Relaxed structures: Li2CuO2

One point defect at a time was put into Li2CuO2: O vacancy; Li-on-Cu antisite; Li interstitial. The perfect cell has 25 atoms. Its lattice was held, and the atoms relaxed.

Li2CuO2 (Immm), spin-polarized, relaxed in PBE (VASP):
{"group": "Immm", "cell": {"a": 2.905, "b": 3.721, "c": 9.325}, "sites": [["Cu", "2d", 0, 0.5, 0], ["Li", "4j", 0, 0.5, 0.2906], ["O", "4i", 0, 0, 0.3557]]}

A neutral O vacancy in Li2CuO2 (Immm), 25-atom cell, spin-polarized, relaxed in PBE (VASP):
24
Lattice="4.3569 1.8604 -4.6623 4.3569 1.8604 4.6623 5.8092 -3.7209 0" pbc="T T T"
O 8.76 -0.066 -3.348
O 5.763 0.066 -3.348
Li 8.636 -1.869 -2.687
Li 5.887 1.869 -2.687
Li 7.261 0 -1.953
Li 4.353 0.029 -1.935
Li 10.17 -0.029 -1.935
O 7.114 -1.904 -1.499
O 7.409 1.904 -1.499
O 4.357 1.86 -1.186
Cu 5.833 -1.892 -0.05
Cu 8.69 1.892 -0.05
Cu 8.789 -1.858 0.115
Cu 5.734 1.858 0.115
O 7.33 -1.872 1.323
O 7.193 1.872 1.323
Li 4.422 -0.107 1.896
Li 7.261 0 1.878
Li 10.101 0.107 1.896
Li 8.556 -1.859 2.874
Li 5.967 1.859 2.874
O 5.837 -0.005 3.275
O 8.686 0.005 3.275
Cu 7.261 0 4.654

A neutral Li-on-Cu antisite in Li2CuO2 (Immm), 25-atom cell, spin-polarized, relaxed in PBE (VASP):
{"group": "C2/m", "cell": {"a": 9.475, "b": 9.325, "c": 6.899, "beta": 124.24}, "sites": [["Cu", "4i", 0.098, 0, 0.896], ["Cu", "4i", 0.1963, 0.5, 0.3023], ["Li", "2d", 0, 0.5, 0.5], ["Li", "4h", 0, 0.2183, 0.5], ["Li", "8j", 0.0981, 0.2931, 0.9011], ["Li", "8j", 0.2007, 0.2078, 0.3061], ["O", "4g", 0, 0.1407, 0], ["O", "8j", 0.1009, 0.3547, 0.3927], ["O", "8j", 0.1998, 0.1411, 0.7981]]}

A neutral Li interstitial in Li2CuO2 (Immm), 25-atom cell, spin-polarized, relaxed in PBE (VASP):
26
Lattice="4.3569 1.8604 -4.6623 4.3569 1.8604 4.6623 5.8092 -3.7209 0" pbc="T T T"
O 5.806 -0.034 -3.319
O 8.691 0.137 -3.33
Li 8.679 -1.823 -2.721
Li 5.818 1.853 -2.714
Li 4.334 0 -2.213
Li 7.206 0.008 -1.949
Li 10.155 -0.037 -1.941
O 7.238 -1.86 -1.408
O 4.333 1.723 -1.333
O 7.218 1.894 -1.344
Cu 5.856 -1.906 0
Cu 8.62 -1.813 0
Li 4.333 0.001 0
Cu 11.565 1.791 0
Cu 5.816 1.93 0
Cu 8.69 1.86 0
O 4.333 1.723 1.333
O 7.218 1.894 1.344
O 7.238 -1.86 1.408
Li 7.206 0.008 1.949
Li 10.155 -0.037 1.941
Li 4.334 0 2.213
Li 8.679 -1.823 2.721
Li 5.818 1.853 2.714
O 5.806 -0.034 3.319
O 8.691 0.137 3.33
